Relaxed structures: Ta10Ge3Si3

A uniaxial stress strained Ta10Ge3Si3 along [100]. Positive strain is tensile. Indices refer to the conventional cell of the ordered crystal (Fmm2). On the tetragonal axes of the simpler crystal in which Si and Ge aren't told apart, [100] is of the type <110>. The atoms and the rest of the lattice relaxed, so that the only stress is the imposed one.

Ta10Ge3Si3 (Fmm2), +0.8% uniaxial strain along [100], relaxed in PBE (VASP):
{"group": "Fmm2", "cell": {"a": 9.425, "b": 12.009, "c": 9.331}, "sites": [["Ge", "4a", 0, 0, 0.3651], ["Ge", "8d", 0.1348, 0, 0.0001], ["Si", "4a", 0, 0, 0.6325], ["Si", "8b", 0.25, 0.25, 0.2514], ["Ta", "8c", 0, 0.1524, 0.8338], ["Ta", "8c", 0, 0.1556, 0.1622], ["Ta", "8d", 0.2478, 0, 0.7488], ["Ta", "16e", 0.1614, 0.1536, 0.5024]]}

Ta10Ge3Si3 (Fmm2), +1.6% uniaxial strain along [100], relaxed in PBE (VASP):
{"group": "Fmm2", "cell": {"a": 9.499, "b": 11.98, "c": 9.314}, "sites": [["Ge", "4a", 0, 0, 0.3648], ["Ge", "8d", 0.1346, 0, 0.0002], ["Si", "4a", 0, 0, 0.6327], ["Si", "8b", 0.25, 0.25, 0.2514], ["Ta", "8c", 0, 0.1525, 0.8339], ["Ta", "8c", 0, 0.1557, 0.1622], ["Ta", "8d", 0.2478, 0, 0.7489], ["Ta", "16e", 0.1614, 0.1532, 0.5024]]}

Ta10Ge3Si3 (Fmm2), +2.4% uniaxial strain along [100], relaxed in PBE (VASP):
{"group": "Fmm2", "cell": {"a": 9.574, "b": 11.953, "c": 9.296}, "sites": [["Ge", "4a", 0, 0, 0.3646], ["Ge", "8d", 0.1344, 0, 0.0002], ["Si", "4a", 0, 0, 0.6329], ["Si", "8b", 0.25, 0.25, 0.2514], ["Ta", "8c", 0, 0.1526, 0.834], ["Ta", "8c", 0, 0.1558, 0.1622], ["Ta", "8d", 0.2477, 0, 0.7489], ["Ta", "16e", 0.1613, 0.1528, 0.5023]]}

Ta10Ge3Si3 (Fmm2), +2.4% uniaxial strain along [100], other dimensions held, relaxed in PBE (VASP):
{"group": "Fmm2", "cell": {"a": 9.574, "b": 12.043, "c": 9.348}, "sites": [["Ge", "4a", 0, 0, 0.3645], ["Ge", "8d", 0.1346, 0, 0.0002], ["Si", "4a", 0, 0, 0.6329], ["Si", "8b", 0.25, 0.25, 0.2514], ["Ta", "8c", 0, 0.1525, 0.8338], ["Ta", "8c", 0, 0.1559, 0.1621], ["Ta", "8d", 0.2477, 0, 0.7488], ["Ta", "16e", 0.1613, 0.1531, 0.5024]]}
